Computed properties of NbZrGe2O8 (I-4m2)

This crystal was derived from HfZrSi2O8 (I-4m2; itself made from ZrSiO4 by substitution) by replacing Si by Ge, then replacing Hf by Nb.

The geometry is from PBEsol (VASP, 520 eV cutoff) under symmetry constraints. Values from the machine-learned potential MACE-MPA-0 follow a separate relaxation.

Computing times, on virtual CPUs of a shared server
Method | k-points | Work | Runs | Total CPU time
PBEsol (VASP) | 7×7×7 | 4 cells of 12 atoms, relaxed | 38 | 64 min
r2SCAN+rVV10 (VASP) | 7×7×7 | 4 cells of 12 atoms, relaxed | 30 | 6.8 h
MACE-MPA-0 | n/a | 4 cells of 12 atoms, relaxed, some with phonons and elastic constants | 49 | 0.4 min
This crystal was computed as one of a series. A total includes any relaxation, mostly from another method's geometry, and further runs for band edges, spin states, other properties or references, whose cells and meshes can differ.

The density of states is a broadened average over interpolated bands, and can be 20% or more from the value at the Fermi level itself.

data_NbZrGe2O8
_symmetry_space_group_name_H-M 'I-4m2'
_symmetry_Int_Tables_number 119
_cell_length_a 6.669
_cell_length_b 6.669
_cell_length_c 6.22
_cell_angle_alpha 90
_cell_angle_beta 90
_cell_angle_gamma 90
loop_
_atom_site_label
_atom_site_fract_x
_atom_site_fract_y
_atom_site_fract_z
O1 0.1879 0 0.3024
O2 0 0.3175 0.0472
Ge1 0 0 0.5
Ge2 0 0.5 0.25
Zr1 0 0 0
Nb1 0.5 0 0.25

At 0 K, MACE-MPA-0 finds no imaginary vibration at the zone centre.

Formation energy (eV/atom): PBEsol gives −2.331, MACE-MPA-0 gives −2.418
Volume per atom (Å³): PBEsol gives 11.53, MACE-MPA-0 gives 11.86
Bulk modulus (GPa): MACE-MPA-0 gives 186
Density of states within 0.4 eV of E_F (states/eV per atom): PBEsol gives 0.30

It has no band gap in PBEsol, and the states at the Fermi level are mainly Nb d.